NbCo4Ge5 (P4/mmm)

This crystal was modelled from NbCo4Al5 (P4/mmm) by replacing Al by Ge.

The geometry is from PBEsol (GPAW, 650 eV cutoff) under symmetry constraints. Single-point runs followed with r2SCAN (VASP). Values from the machine-learned potential PET-OMat-S follow a separate relaxation.

Computing times, on virtual CPUs of a shared Intel Xeon server
Method | k-points | One run
PBEsol (GPAW) | 11×11×2 | 3.4 min on 8 CPUs
r2SCAN (VASP) | 11×11×2 | not given
PET-OMat-S | n/a | under 1 s on 1 CPU
PBEsol+DMFT (w2dynamics) | 12×12×2 | not given
One run is the wall time to compute the 10-atom cell from scratch, at fixed geometry with those k-points, plus any analysis of its bands, orbitals and charges, which differs between methods. DMFT's k-points and times are for primitive cells, which can have fewer atoms, and one run covers its bands and all the iterations of its loop.

A machine-learned potential finds that this structure, once disturbed, distorts and gains at least 58 meV per atom. The density of states is a broadened average over interpolated bands, and can be 20% or more from the value at the Fermi level itself. The spins were started parallel, and another order may lie lower.

The crystal is tetragonal, P4/mmm (No. 123), with a = 2.909 Å, c = 15.135 Å. Its sites are Ge 1d (1/2, 1/2, 1/2), 2h (1/2, 1/2, 0.1250), 2h (1/2, 1/2, 0.3104); Co 2g (0, 0, 0.2143), 2g (0, 0, 0.4058); Nb 1a (0, 0, 0).

Formation energy (eV/atom): PBEsol gives −0.121, PET-OMat-S gives −0.032
Spin moment per atom (μB): PBEsol gives 0.20, r2SCAN gives 0.35
Volume per atom (Å³): PBEsol gives 12.81, PET-OMat-S gives 13.36
Density of states at E_F (states/eV per atom): PBEsol gives 0.80, r2SCAN gives 0.43

It has no band gap in PBEsol, and the states at the Fermi level are mainly Co d. Dynamical mean-field theory (PBEsol+DMFT in w2dynamics; U = 7.3 eV and J = 0.88 eV on Co d; U = 3 eV and J = 0.48 eV on Nb d) describes the paramagnet at 600 K. Such results depend on U and J. The paramagnet is a Fermi liquid. It has a mass enhancement of 1.5 and no large unscreened d moment.

At 0 K, PET-OMat-S finds almost no stiffness against one strain.